Crystal record: Mg4V2O9 (P-3c1)

Mg4V2O9 was built from Mg4Ta2O9 (P-3c1) by replacing Ta by V.

We optimised the atoms and lattice with plane-wave PBE, keeping the symmetry. We then ran the hybrid HSE06 and r2SCAN on the result. For comparison we relaxed it with the machine-learned potential PET-MAD-S 1.6.

Computing times, on virtual CPUs of a shared Intel Xeon (Granite Rapids) server
Method | k-points | One run
PBE | 5×5×2 | 64 s on 1 CPU
r2SCAN | 5×5×2 | 52 s on 1 CPU
HSE06 | 3×3×1 | 2.4 min on 1 CPU
PET-MAD-S 1.6 | n/a | under 1 s on 1 CPU
One run is the wall time to compute the 30-atom cell from scratch, at fixed geometry with those k-points, plus any analysis of its bands, orbitals and charges, which differs between methods.

data_Mg4V2O9
_symmetry_space_group_name_H-M 'P-3c1'
_symmetry_Int_Tables_number 165
_cell_length_a 5.08
_cell_length_b 5.08
_cell_length_c 13.729
_cell_angle_alpha 90
_cell_angle_beta 90
_cell_angle_gamma 120
loop_
_atom_site_label
_atom_site_fract_x
_atom_site_fract_y
_atom_site_fract_z
O1 0 0.2819 0.25
O2 0.3292 0.299 0.0868
Mg1 0.3333 0.6667 0.0208
Mg2 0.6667 0.3333 0.1935
V1 0 0 0.1448

Mg has 6 O at 1.99 to 2.20 Å; V has 6 O at 1.79 to 2.03 Å.

Property | Method and value
Band gap (eV) | PBE gives 1.97, HSE06 gives 3.44, r2SCAN gives 2.27
Formation energy (eV/atom) | PBE gives −2.529
Volume per atom (Å³) | PBE gives 10.23, PET-MAD-S 1.6 gives 9.93
Bulk modulus (GPa) | PET-MAD-S 1.6 gives 161
Highest TO phonon at Γ (cm⁻¹) | PBE gives 770, PET-MAD-S 1.6 gives 823

In PBE the gap is nearly direct; the valence edge is mainly O p; the conduction edge is mainly V d.

At 0 K, PBE finds no imaginary vibration at the zone centre.